Relaxed structures: Rh3Pt

In Rh3Pt, one Rh atom in 24 was replaced by Fe, Ag or Au. All runs used one cell of 32 atoms, in which the atoms and the lattice relaxed.

Rh3Pt (Pm-3m), relaxed in r2SCAN:
{"group": "Pm-3m", "cell": {"a": 3.835}, "sites": [["Pt", "1a", 0, 0, 0], ["Rh", "3c", 0, 0.5, 0.5]]}

Rh3Pt (Pm-3m), relaxed in HSE06:
{"group": "Pm-3m", "cell": {"a": 3.816}, "sites": [["Pt", "1a", 0, 0, 0], ["Rh", "3c", 0, 0.5, 0.5]]}

Fe substituting for Rh in Rh3Pt (Pm-3m), 1 in 24, spin-polarized, relaxed in r2SCAN:
{"group": "P4/mmm", "cell": {"a": 7.672, "c": 7.658}, "sites": [["Fe", "1a", 0, 0, 0], ["Pt", "4j", 0.2486, 0.2486, 0], ["Pt", "4k", 0.2496, 0.2496, 0.5], ["Rh", "1b", 0, 0, 0.5], ["Rh", "1c", 0.5, 0.5, 0], ["Rh", "1d", 0.5, 0.5, 0.5], ["Rh", "2e", 0, 0.5, 0.5], ["Rh", "2f", 0, 0.5, 0], ["Rh", "8s", 0, 0.2483, 0.2484], ["Rh", "8t", 0.2498, 0.5, 0.2495]]}

Fe substituting for Rh in Rh3Pt (Pm-3m), 1 in 24, spin-polarized, relaxed in PBEsol:
{"group": "P4/mmm", "cell": {"a": 7.622, "c": 7.615}, "sites": [["Fe", "1a", 0, 0, 0], ["Pt", "4j", 0.2481, 0.2481, 0], ["Pt", "4k", 0.2496, 0.2496, 0.5], ["Rh", "1b", 0, 0, 0.5], ["Rh", "1c", 0.5, 0.5, 0], ["Rh", "1d", 0.5, 0.5, 0.5], ["Rh", "2e", 0, 0.5, 0.5], ["Rh", "2f", 0, 0.5, 0], ["Rh", "8s", 0, 0.2484, 0.2484], ["Rh", "8t", 0.25, 0.5, 0.2495]]}

Fe substituting for Rh in Rh3Pt (Pm-3m), 1 in 24, spin-polarized, relaxed in HSE06 (doubtful):
{"group": "P4/mmm", "cell": {"a": 7.674, "c": 7.629}, "sites": [["Fe", "1a", 0, 0, 0], ["Pt", "4j", 0.2494, 0.2494, 0], ["Pt", "4k", 0.2496, 0.2496, 0.5], ["Rh", "1b", 0, 0, 0.5], ["Rh", "1c", 0.5, 0.5, 0], ["Rh", "1d", 0.5, 0.5, 0.5], ["Rh", "2e", 0, 0.5, 0.5], ["Rh", "2f", 0, 0.5, 0], ["Rh", "8s", 0, 0.2464, 0.2481], ["Rh", "8t", 0.2496, 0.5, 0.2497]]}

Ag substituting for Rh in Rh3Pt (Pm-3m), 1 in 24, relaxed in r2SCAN:
{"group": "P4/mmm", "cell": {"a": 7.692, "c": 7.68}, "sites": [["Ag", "1a", 0, 0, 0], ["Pt", "4j", 0.2529, 0.2529, 0], ["Pt", "4k", 0.2502, 0.2502, 0.5], ["Rh", "1b", 0, 0, 0.5], ["Rh", "1c", 0.5, 0.5, 0], ["Rh", "1d", 0.5, 0.5, 0.5], ["Rh", "2e", 0, 0.5, 0.5], ["Rh", "2f", 0, 0.5, 0], ["Rh", "8s", 0, 0.2543, 0.2535], ["Rh", "8t", 0.2507, 0.5, 0.2505]]}

Ag substituting for Rh in Rh3Pt (Pm-3m), 1 in 24, relaxed in PBEsol:
{"group": "P4/mmm", "cell": {"a": 7.648, "c": 7.638}, "sites": [["Ag", "1a", 0, 0, 0], ["Pt", "4j", 0.2528, 0.2528, 0], ["Pt", "4k", 0.2502, 0.2502, 0.5], ["Rh", "1b", 0, 0, 0.5], ["Rh", "1c", 0.5, 0.5, 0], ["Rh", "1d", 0.5, 0.5, 0.5], ["Rh", "2e", 0, 0.5, 0.5], ["Rh", "2f", 0, 0.5, 0], ["Rh", "8s", 0, 0.254, 0.2534], ["Rh", "8t", 0.2506, 0.5, 0.2505]]}

Ag substituting for Rh in Rh3Pt (Pm-3m), 1 in 24, relaxed in HSE06:
{"group": "P4/mmm", "cell": {"a": 7.656, "c": 7.642}, "sites": [["Ag", "1a", 0, 0, 0], ["Pt", "4j", 0.2535, 0.2535, 0], ["Pt", "4k", 0.2504, 0.2504, 0.5], ["Rh", "1b", 0, 0, 0.5], ["Rh", "1c", 0.5, 0.5, 0], ["Rh", "1d", 0.5, 0.5, 0.5], ["Rh", "2e", 0, 0.5, 0.5], ["Rh", "2f", 0, 0.5, 0], ["Rh", "8s", 0, 0.2541, 0.2536], ["Rh", "8t", 0.2503, 0.5, 0.2506]]}

Au substituting for Rh in Rh3Pt (Pm-3m), 1 in 24, relaxed in r2SCAN:
{"group": "P4/mmm", "cell": {"a": 7.694, "c": 7.686}, "sites": [["Au", "1a", 0, 0, 0], ["Pt", "4j", 0.2537, 0.2537, 0], ["Pt", "4k", 0.2505, 0.2505, 0.5], ["Rh", "1b", 0, 0, 0.5], ["Rh", "1c", 0.5, 0.5, 0], ["Rh", "1d", 0.5, 0.5, 0.5], ["Rh", "2e", 0, 0.5, 0.5], ["Rh", "2f", 0, 0.5, 0], ["Rh", "8s", 0, 0.2542, 0.2537], ["Rh", "8t", 0.2506, 0.5, 0.2509]]}

Au substituting for Rh in Rh3Pt (Pm-3m), 1 in 24, relaxed in PBEsol:
{"group": "P4/mmm", "cell": {"a": 7.65, "c": 7.645}, "sites": [["Au", "1a", 0, 0, 0], ["Pt", "4j", 0.2535, 0.2535, 0], ["Pt", "4k", 0.2504, 0.2504, 0.5], ["Rh", "1b", 0, 0, 0.5], ["Rh", "1c", 0.5, 0.5, 0], ["Rh", "1d", 0.5, 0.5, 0.5], ["Rh", "2e", 0, 0.5, 0.5], ["Rh", "2f", 0, 0.5, 0], ["Rh", "8s", 0, 0.2539, 0.2535], ["Rh", "8t", 0.2505, 0.5, 0.2508]]}

Au substituting for Rh in Rh3Pt (Pm-3m), 1 in 24, relaxed in HSE06:
{"group": "P4/mmm", "cell": {"a": 7.66, "c": 7.644}, "sites": [["Au", "1a", 0, 0, 0], ["Pt", "4j", 0.2546, 0.2546, 0], ["Pt", "4k", 0.2514, 0.2514, 0.5], ["Rh", "1b", 0, 0, 0.5], ["Rh", "1c", 0.5, 0.5, 0], ["Rh", "1d", 0.5, 0.5, 0.5], ["Rh", "2e", 0, 0.5, 0.5], ["Rh", "2f", 0, 0.5, 0], ["Rh", "8s", 0, 0.2538, 0.2541], ["Rh", "8t", 0.2498, 0.5, 0.2507]]}
